Monoclinic NaMn3O2F6 from first principles

The starting structure is that of LiFe3O2F6 (P21/c), with Fe replaced by Mn, and Li replaced by Na.

VASP relaxed the atoms and the lattice in PBE+U, with PBE PAW potentials (O, F, Na_pv, Mn_pv), a 520 eV cutoff, Gaussian smearing of 0.05 eV, U = 3.9 eV on Mn d and 4×5×2 k-points along the computed cell's own vectors. r2SCAN was run once at that geometry, with no U, from the same starting spins. The spins are collinear and spin–orbit coupling is left out, so no moment has an orbital part. An atom's moment is the part within a sphere round it, so the atoms' moments needn't add up to the cell's. In a test, such moments on V to Ni lay typically 0.2 to 0.4 μB from measured ordered moments. In a test, a search of spin orders like the one below ended with antiparallel spins for three in four known antiferromagnets, and with parallel ones for seven in eight ferromagnets.

Computing times, on virtual CPUs of a shared Intel Xeon server
Method | k-points | Work | Runs | Total CPU time
PBE+U (VASP) | 4×5×2 | 1 cell of 24 atoms, relaxed | 4 | 3.3 h
r2SCAN (VASP) | 4×5×2 | 1 cell of 24 atoms, fixed geometry | 1 | 2 h
A total includes any relaxation, mostly from another method's geometry, and further runs for band edges, spin states, other properties or references, whose cells and meshes can differ.

The PBE+U formation energy is against the pure elements, each relaxed by the same method but with no U on Mn. It includes the fitted corrections of Wang et al. (2021) that the Materials Project uses: −0.687 eV for each O, −0.462 eV for each F and −1.668 eV for each Mn. In a test on known compounds, such values lay typically 0.05 eV per atom from measured enthalpies, and over 0.18 in one case of ten. It doesn't show whether the crystal is stable against other compounds.

The crystal is monoclinic, P21/c (No. 14), with a = 5.760 Å, b = 4.985 Å, c = 10.393 Å, β = 96.2°. These and the sites are of the conventional cell, and the computed one has 24 atoms.

Element | Site | Position | Spin moment in PBE+U (μB) | Spin moment in r2SCAN (μB)
O | 4e | 0.5053, 0.3292, 0.1698 | −0.12 | −0.06
F | 4e | 0.3168, 0.3207, 0.4142 | 0.01 | 0.03
F | 4e | 0.2110, 0.6601, 0.0719 | 0.02 | 0.04
F | 4e | 0.0105, 0.7035, 0.3060 | 0.01 | 0.03
Na | 2a | 0, 0, 0 | 0.00 | 0.00
Mn | 2d | 1/2, 0, 1/2 | 4.04 | 3.94
Mn | 4e | 0.7265, 0.0149, 0.2519 | 3.92 | 3.81

Net spin moment of the 24-atom cell: PBE+U gives 24.00 μB, r2SCAN gives 24.00 μB
Formation energy: PBE+U gives −2.613 eV/atom
Volume: PBE+U gives 12.36 Å³ per atom

In PBE+U the state given has parallel spins, and a gap at the computed k-points. Its spins started with sizes of 5 μB on Mn. The crystal was first relaxed from a start with parallel spins, and two other patterns of signs were then tried at that geometry. The first state is the one given. The nearest other had antiparallel spins that don't cancel, with a net moment of 8.00 μB for this cell, and lay 43 meV per atom of Mn above it. An order that wasn't tried may lie lower. The relaxation kept the symmetry of the atoms and their starting spins. Any distortions of under 0.02 Å were then averaged out.